Crystal record: AgNiCu4 (P4/mmm)

This crystal was modelled from RhNiCu4 (P4/mmm) by replacing Rh by Ag.

Method
We optimised the atoms and lattice with plane-wave r2SCAN in our DFT code, keeping the symmetry. For comparison we relaxed it with the hybrid HSE06 (our DFT code), PBEsol (our DFT code) and the machine-learned potential SevenNet-0.

Computing times, on virtual CPUs of a shared Intel Xeon server
Method | k-points | One run
r2SCAN (our DFT code) | 14×14×4 | 2.1 min on 1 CPU
PBEsol (our DFT code) | 14×14×4 | 3.4 min on 1 CPU
v2-sregTM (VASP) | 14×14×4 | not given
r2SCAN+rVV10 (our DFT code) | 14×14×4 | 90 s on 1 CPU
HSE06 (our DFT code) | 11×11×3 | 65 s on 4 CPUs
SevenNet-0 | n/a | under 1 s on 1 CPU
One run is the wall time to compute the 6-atom cell from scratch, at fixed geometry with those k-points, plus any analysis of its bands, orbitals and charges, which differs between methods.

The properties listed below are for a state with no moment on Ni. HSE06 tends to make a metal's bands too wide and its moments too large, so a GGA is often nearer to measurement. The density of states is a broadened average over interpolated bands, and can be 20% or more from the value at the Fermi level itself.

Structure
Tetragonal, P4/mmm (No. 123), with a = 2.716 Å, c = 9.963 Å
Ni 1a (0, 0, 0)
Cu 2g (0, 0, 0.306), 2h (1/2, 1/2, 0.150)
Ag 1d (1/2, 1/2, 1/2)

Properties
Formation energy (eV/atom): r2SCAN gives 0.079, HSE06 gives 0.087, PBEsol gives 0.061, SevenNet-0 gives 0.053
Volume per atom (Å³): r2SCAN gives 12.25, HSE06 gives 12.68, PBEsol gives 12.06, SevenNet-0 gives 12.70
Bulk modulus (GPa): HSE06 gives 126, PBEsol gives 164, SevenNet-0 gives 122
Density of states at E_F (states/eV per atom): r2SCAN gives 0.36, HSE06 gives 0.24, PBEsol gives 0.40
Shear modulus (GPa): PBEsol gives 46, SevenNet-0 gives 21
Debye temperature from elasticity (K): PBEsol gives 318, SevenNet-0 gives 221
Highest phonon at Γ (cm⁻¹): r2SCAN gives 263, HSE06 gives 250, PBEsol gives 269, SevenNet-0 gives 256

It has no band gap in r2SCAN. It has none in HSE06 either.

Stability
At 0 K, r2SCAN finds no imaginary vibration at the zone centre. In r2SCAN it is unstable against its elements.